Relaxed structures: HfTaCN

One point defect at a time was put into HfTaCN: N vacancy; C-on-N antisite. The perfect cell has 28 atoms. Its lattice was held, and the atoms relaxed.

A neutral N vacancy in HfTaCN (R3m), 28-atom cell, relaxed in r2SCAN (VASP):
{"group": "R3", "cell": {"a": 8.407, "c": 15.662}, "sites": [["C", "3a", 0, 0, 0.4664], ["C", "9b", 0.0471, 0.2381, 0.133], ["C", "9b", 0.1423, 0.7137, 0.4668], ["Hf", "3a", 0, 0, 0.7173], ["Hf", "9b", 0.0472, 0.2385, 0.3829], ["Hf", "9b", 0.138, 0.7145, 0.7169], ["N", "9b", 0.0477, 0.237, 0.6298], ["N", "9b", 0.1434, 0.7135, 0.963], ["Ta", "3a", 0, 0, 0.2107], ["Ta", "9b", 0.0486, 0.2434, 0.8773], ["Ta", "9b", 0.1437, 0.7154, 0.2113]]}

A neutral N vacancy in HfTaCN (R3m), 28-atom cell, relaxed in LDA (VASP):
{"group": "R3", "cell": {"a": 8.324, "c": 15.467}, "sites": [["C", "3a", 0, 0, 0.6093], ["C", "9b", 0.0474, 0.2382, 0.2757], ["C", "9b", 0.1426, 0.7136, 0.6099], ["Hf", "3a", 0, 0, 0.8593], ["Hf", "9b", 0.0472, 0.2384, 0.5248], ["Hf", "9b", 0.1373, 0.7142, 0.8597], ["N", "9b", 0.0487, 0.2381, 0.7723], ["N", "9b", 0.1433, 0.7145, 0.1056], ["Ta", "3a", 0, 0, 0.3547], ["Ta", "9b", 0.0485, 0.245, 0.0204], ["Ta", "9b", 0.1435, 0.7148, 0.3552]]}

A neutral C-on-N antisite in HfTaCN (R3m), 28-atom cell, relaxed in r2SCAN (VASP):
{"group": "R3", "cell": {"a": 8.407, "c": 15.662}, "sites": [["C", "3a", 0, 0, 0.4661], ["C", "3a", 0, 0, 0.9624], ["C", "9b", 0.0481, 0.2382, 0.1337], ["C", "9b", 0.1419, 0.715, 0.4662], ["Hf", "3a", 0, 0, 0.7183], ["Hf", "9b", 0.0477, 0.2383, 0.3842], ["Hf", "9b", 0.1453, 0.7162, 0.7148], ["N", "9b", 0.0457, 0.2351, 0.6295], ["N", "9b", 0.1441, 0.713, 0.9631], ["Ta", "3a", 0, 0, 0.2098], ["Ta", "9b", 0.0505, 0.2338, 0.8792], ["Ta", "9b", 0.1433, 0.7144, 0.2104]]}

A neutral C-on-N antisite in HfTaCN (R3m), 28-atom cell, relaxed in LDA (VASP):
{"group": "R3", "cell": {"a": 8.324, "c": 15.467}, "sites": [["C", "3a", 0, 0, 0.1049], ["C", "3a", 0, 0, 0.6092], ["C", "9b", 0.0481, 0.2384, 0.2764], ["C", "9b", 0.1424, 0.715, 0.6092], ["Hf", "3a", 0, 0, 0.8601], ["Hf", "9b", 0.0475, 0.2383, 0.526], ["Hf", "9b", 0.1444, 0.7157, 0.8576], ["N", "9b", 0.0461, 0.2358, 0.7721], ["N", "9b", 0.1437, 0.7132, 0.1057], ["Ta", "3a", 0, 0, 0.3538], ["Ta", "9b", 0.0496, 0.2355, 0.0226], ["Ta", "9b", 0.1426, 0.7142, 0.3543]]}
